Computed properties of TiTaNi2Si2 (Amm2)

The starting structure is that of TiSi2 (Cmcm), with 1/2 of the Ti replaced by Ta and 1/2 of the Si replaced by Ni in one ordered arrangement.

Method
Our DFT code relaxed the cell in r2SCAN, with our DFT code's soft PAW datasets, plane waves to 500 eV, Gaussian smearing of 0.1 eV. That geometry also served for the hybrid HSE06 (our DFT code). A copy was also relaxed with PBEsol (our DFT code) and the machine-learned potential PET-OMat-S.

Computing times, on virtual CPUs of a shared AMD EPYC server
Method | k-points | One run
r2SCAN (our DFT code) | 10×12×10 | 2.3 min on 1 CPU
r2SCAN (VASP) | 10×12×10 | not given
PBEsol (our DFT code) | 10×12×10 | 78 s on 1 CPU
MVS (VASP) | 10×12×10 | not given
r2SCAN (our DFT code, second run) | 10×12×10 | 3.3 min on 2 CPUs
HSE06 (our DFT code) | 10×11×10 | 3.7 min on 8 CPUs
PET-OMat-S | n/a | under 1 s on 1 CPU
One run is the wall time to compute the 6-atom cell from scratch, at fixed geometry with those k-points, plus any analysis of its bands, orbitals and charges, which differs between methods.

The properties listed below are for a state with no moment on Ni. HSE06 tends to make a metal's bands too wide and its moments too large, so a GGA is often nearer to measurement. The density of states is a broadened average over interpolated bands, and can be 20% or more from the value at the Fermi level itself.

Properties
Property | r2SCAN | HSE06 | PBEsol | PET-OMat-S
Formation energy (eV/atom) | −0.361 | n/a | −0.441 | −0.396
Volume per atom (Å³) | 13.55 | n/a | 13.36 | 13.71
Bulk modulus (GPa) | n/a | n/a | 177 | 163
Density of states at E_F (states/eV per atom) | 0.56 | 0.41 | 0.62 | n/a
Shear modulus (GPa) | n/a | n/a | 55 | 47
Debye temperature from elasticity (K) | n/a | n/a | 362 | 339
Highest phonon at Γ (cm⁻¹) | n/a | n/a | 418 | 402

It has no band gap in r2SCAN. It has none in HSE06 either.

Stability
At 0 K, PBEsol finds no imaginary vibration at the zone centre.

Structure
The crystal is orthorhombic, Amm2 (No. 38), with a = 3.230 Å, b = 3.930 Å, c = 12.804 Å. Its sites are Si 2b (1/2, 0, 0.5562), 2a (0, 0, 0.7405); Ti 2a (0, 0, 0.0992); Ni 2a (0, 0, 0.4274), 2b (1/2, 0, 0.2688); Ta 2b (1/2, 0, 0.9079).